Relaxed structures: BaSrHfS4

The Sr and Ba atoms of BaSrHfS4 were arranged in different patterns on the sites that they share. All patterns used one cell of 14 atoms with 4 of these sites, and the atoms and the lattice relaxed.

BaSrHfS4 (I4mm), relaxed in HSE06 (our DFT code):
{"group": "I4mm", "cell": {"a": 4.926, "c": 15.405}, "sites": [["Ba", "2a", 0, 0, 0.0001], ["Hf", "2a", 0, 0, 0.642], ["S", "2a", 0, 0, 0.4754], ["S", "2a", 0, 0, 0.8057], ["S", "4b", 0, 0.5, 0.1448], ["Sr", "2a", 0, 0, 0.2835]]}

BaSrHfS4 (I4mm), relaxed in rev-vdW-DF2 (CP2K):
{"group": "I4mm", "cell": {"a": 4.906, "c": 15.538}, "sites": [["Ba", "2a", 0, 0, 0.9993], ["Hf", "2a", 0, 0, 0.642], ["S", "2a", 0, 0, 0.4759], ["S", "2a", 0, 0, 0.8047], ["S", "4b", 0, 0.5, 0.1453], ["Sr", "2a", 0, 0, 0.2842]]}

BaSrHfS4 (Cmcm), unstable to distortion according to a learned potential, relaxed in PBEsol (our DFT code):
{"group": "Cmcm", "cell": {"a": 6.895, "b": 15.242, "c": 6.894}, "sites": [["Ba", "4c", 0, 0.1075, 0.75], ["Hf", "4c", 0, 0.253, 0.25], ["S", "4c", 0, 0.0873, 0.25], ["S", "4c", 0, 0.4194, 0.25], ["S", "8d", 0.25, 0.25, 0], ["Sr", "4c", 0, 0.3897, 0.75]]}

BaSrHfS4 (Cmcm), unstable to distortion according to a learned potential, relaxed in r2SCAN (our DFT code):
{"group": "Cmcm", "cell": {"a": 6.958, "b": 15.466, "c": 6.959}, "sites": [["Ba", "4c", 0, 0.3933, 0.75], ["Hf", "4c", 0, 0.2475, 0.25], ["S", "4c", 0, 0.0817, 0.25], ["S", "4c", 0, 0.4118, 0.25], ["S", "8d", 0.25, 0.25, 0], ["Sr", "4c", 0, 0.1094, 0.75]]}

BaSrHfS4 (Cmcm), unstable to distortion according to a learned potential, relaxed in rev-vdW-DF2 (CP2K):
{"group": "Cmcm", "cell": {"a": 6.938, "b": 15.543, "c": 6.939}, "sites": [["Ba", "4c", 0, 0.3942, 0.75], ["Hf", "4c", 0, 0.2471, 0.25], ["S", "4c", 0, 0.082, 0.25], ["S", "4c", 0, 0.4107, 0.25], ["S", "8d", 0.25, 0.25, 0], ["Sr", "4c", 0, 0.109, 0.75]]}

BaSrHfS4 (Cmmm), unstable to distortion according to a learned potential, relaxed in PBEsol (our DFT code):
{"group": "Cmmm", "cell": {"a": 6.895, "b": 15.239, "c": 6.896}, "sites": [["Ba", "4j", 0, 0.3591, 0.5], ["Hf", "2b", 0, 0.5, 0], ["Hf", "2d", 0, 0, 0.5], ["S", "4i", 0, 0.3324, 0], ["S", "4j", 0, 0.1646, 0.5], ["S", "8o", 0.2465, 0, 0.2459], ["Sr", "4i", 0, 0.141, 0]]}

BaSrHfS4 (Cmmm), unstable to distortion according to a learned potential, relaxed in r2SCAN (our DFT code):
{"group": "Cmmm", "cell": {"a": 6.959, "b": 15.461, "c": 6.96}, "sites": [["Ba", "4j", 0, 0.142, 0.5], ["Hf", "2a", 0, 0, 0], ["Hf", "2c", 0, 0.5, 0.5], ["S", "4i", 0, 0.1667, 0], ["S", "4j", 0, 0.3366, 0.5], ["S", "8o", 0.2464, 0.5, 0.2457], ["Sr", "4i", 0, 0.3585, 0]]}

BaSrHfS4 (Cmmm), unstable to distortion according to a learned potential, relaxed in rev-vdW-DF2 (CP2K):
{"group": "Cmmm", "cell": {"a": 6.939, "b": 15.537, "c": 6.94}, "sites": [["Ba", "4j", 0, 0.3574, 0.5], ["Hf", "2b", 0, 0.5, 0], ["Hf", "2d", 0, 0, 0.5], ["S", "4i", 0, 0.3337, 0], ["S", "4j", 0, 0.1626, 0.5], ["S", "8o", 0.246, 0, 0.2452], ["Sr", "4i", 0, 0.1423, 0]]}
